Relaxed structures: RuZn2Si

Films of RuZn2Si with (10-10) faces were cut to different thicknesses. Each has the bulk's composition, and bare surfaces. Indices refer to the conventional cell of the ordered crystal (P63/mmc). The in-plane lattice was held at the bulk's, and all atoms relaxed.

RuZn2Si (P63/mmc), relaxed in PBEsol:
{"group": "P6_3/mmc", "cell": {"a": 3.976, "c": 8.411}, "sites": [["Ru", "2c", "1/3", "2/3", 0.25], ["Si", "2b", 0, 0, 0.25], ["Zn", "4f", "1/3", "2/3", 0.5665]]}

RuZn2Si (P63/mmc), relaxed in r2SCAN+SOC:
{"group": "P6_3/mmc", "cell": {"a": 3.983, "c": 8.498}, "sites": [["Ru", "2c", "1/3", "2/3", 0.25], ["Si", "2b", 0, 0, 0.25], ["Zn", "4f", "1/3", "2/3", 0.5659]]}

The (10-10) surface of RuZn2Si (P63/mmc), 3.4 Å film, relaxed in r2SCAN:
8
Lattice="3.982 0 0 0 8.501 0 0 0 15.2956" pbc="T T F"
Si 1.991 6.376 6.183
Zn 0 0.334 6.443
Zn 0 3.916 6.443
Ru 0 6.376 7.083
Ru 0 2.125 8.212
Zn 0 4.585 8.852
Zn 0 8.167 8.852
Si 1.991 2.125 9.112

The (10-10) surface of RuZn2Si (P63/mmc), 3.4 Å film, relaxed in PBEsol:
8
Lattice="3.976 0 0 0 8.4108 0 0 0 15.2956" pbc="T T F"
Si 1.988 6.308 6.182
Zn 0 0.336 6.439
Zn 0 3.869 6.439
Ru 0 6.308 7.085
Ru 0 2.103 8.21
Zn 0 4.542 8.856
Zn 0 8.074 8.856
Si 1.988 2.103 9.114

The (10-10) surface of RuZn2Si (P63/mmc), 3.4 Å film, relaxed in r2SCAN+SOC:
8
Lattice="3.9829 0 0 0 8.498 0 0 0 15.2956" pbc="T T F"
Si 1.991 6.374 6.183
Zn 0 0.335 6.443
Zn 0 3.914 6.443
Ru 0 6.374 7.082
Ru 0 2.125 8.213
Zn 0 4.584 8.852
Zn 0 8.163 8.852
Si 1.991 2.125 9.113

The (10-10) surface of RuZn2Si (P63/mmc), 6.9 Å film, relaxed in r2SCAN:
16
Lattice="3.982 0 0 0 8.501 0 0 0 18.7389" pbc="T T F"
Ru 0 2.125 6.652
Zn 0 4.591 6.685
Zn 0 8.16 6.685
Si 1.991 6.376 7.399
Si 1.991 2.125 7.771
Ru 0 6.376 8.561
Zn 0 0.725 8.992
Zn 0 3.525 8.992
Zn 1.991 4.976 9.747
Zn 1.991 7.776 9.747
Ru 1.991 2.125 10.178
Si 0 6.376 10.968
Si 0 2.125 11.34
Zn 1.991 0.341 12.054
Zn 1.991 3.91 12.054
Ru 1.991 6.376 12.086

The (10-10) surface of RuZn2Si (P63/mmc), 6.9 Å film, relaxed in PBEsol:
16
Lattice="3.976 0 0 0 8.4108 0 0 0 18.7389" pbc="T T F"
Ru 0 2.103 6.653
Zn 0 4.56 6.683
Zn 0 8.057 6.683
Si 1.988 6.308 7.4
Si 1.988 2.103 7.767
Ru 0 6.308 8.579
Zn 0 0.708 8.99
Zn 0 3.498 8.99
Zn 1.988 4.913 9.749
Zn 1.988 7.703 9.749
Ru 1.988 2.103 10.16
Si 0 6.308 10.972
Si 0 2.103 11.339
Zn 1.988 0.354 12.056
Zn 1.988 3.851 12.056
Ru 1.988 6.308 12.086

The (10-10) surface of RuZn2Si (P63/mmc), 6.9 Å film, relaxed in r2SCAN+SOC:
16
Lattice="3.9829 0 0 0 8.498 0 0 0 18.7389" pbc="T T F"
Ru 0 2.125 6.651
Zn 0 4.591 6.685
Zn 0 8.156 6.685
Si 1.991 6.374 7.4
Si 1.991 2.125 7.771
Ru 0 6.374 8.562
Zn 0 0.724 8.992
Zn 0 3.525 8.992
Zn 1.991 4.974 9.747
Zn 1.991 7.774 9.747
Ru 1.991 2.125 10.177
Si 0 6.374 10.968
Si 0 2.125 11.339
Zn 1.991 0.342 12.054
Zn 1.991 3.907 12.054
Ru 1.991 6.374 12.088

The (10-10) surface of RuZn2Si (P63/mmc), 10.3 Å film, relaxed in r2SCAN:
24
Lattice="3.982 0 0 0 8.501 0 0 0 22.1823" pbc="T T F"
Ru 0 2.125 6.567
Zn 0 4.61 6.663
Zn 0 8.142 6.663
Si 1.991 6.376 7.456
Si 1.991 2.125 7.684
Ru 0 6.376 8.613
Zn 0 0.704 8.933
Zn 0 3.547 8.933
Zn 1.991 4.825 9.901
Zn 1.991 7.927 9.901
Ru 1.991 2.125 10.052
Si 0 6.376 10.939
Si 0 2.125 11.243
Ru 1.991 6.376 12.131
Zn 1.991 0.574 12.281
Zn 1.991 3.676 12.281
Zn 0 4.954 13.249
Zn 0 7.797 13.249
Ru 0 2.125 13.57
Si 1.991 6.376 14.499
Si 1.991 2.125 14.727
Zn 0 0.359 15.519
Zn 0 3.891 15.519
Ru 0 6.376 15.615

The (10-10) surface of RuZn2Si (P63/mmc), 10.3 Å film, relaxed in PBEsol:
24
Lattice="3.976 0 0 0 8.4108 0 0 0 22.1823" pbc="T T F"
Ru 0 2.103 6.576
Zn 0 4.575 6.669
Zn 0 8.041 6.669
Si 1.988 6.308 7.457
Si 1.988 2.103 7.684
Ru 0 6.308 8.626
Zn 0 0.689 8.937
Zn 0 3.516 8.937
Zn 1.988 4.781 9.901
Zn 1.988 7.836 9.901
Ru 1.988 2.103 10.047
Si 0 6.308 10.948
Si 0 2.103 11.235
Ru 1.988 6.308 12.136
Zn 1.988 0.575 12.282
Zn 1.988 3.63 12.282
Zn 0 4.895 13.245
Zn 0 7.722 13.245
Ru 0 2.103 13.556
Si 1.988 6.308 14.498
Si 1.988 2.103 14.725
Zn 0 0.37 15.513
Zn 0 3.835 15.513
Ru 0 6.308 15.606

The (10-10) surface of RuZn2Si (P63/mmc), 10.3 Å film, relaxed in r2SCAN+SOC:
24
Lattice="3.9829 0 0 0 8.498 0 0 0 22.1823" pbc="T T F"
Ru 0 2.125 6.567
Zn 0 4.609 6.664
Zn 0 8.138 6.664
Si 1.991 6.374 7.457
Si 1.991 2.125 7.682
Ru 0 6.374 8.613
Zn 0 0.704 8.934
Zn 0 3.545 8.934
Zn 1.991 4.823 9.901
Zn 1.991 7.924 9.901
Ru 1.991 2.125 10.051
Si 0 6.374 10.941
Si 0 2.125 11.242
Ru 1.991 6.374 12.131
Zn 1.991 0.574 12.281
Zn 1.991 3.675 12.281
Zn 0 4.953 13.248
Zn 0 7.794 13.248
Ru 0 2.125 13.569
Si 1.991 6.374 14.5
Si 1.991 2.125 14.725
Zn 0 0.36 15.519
Zn 0 3.889 15.519
Ru 0 6.374 15.615
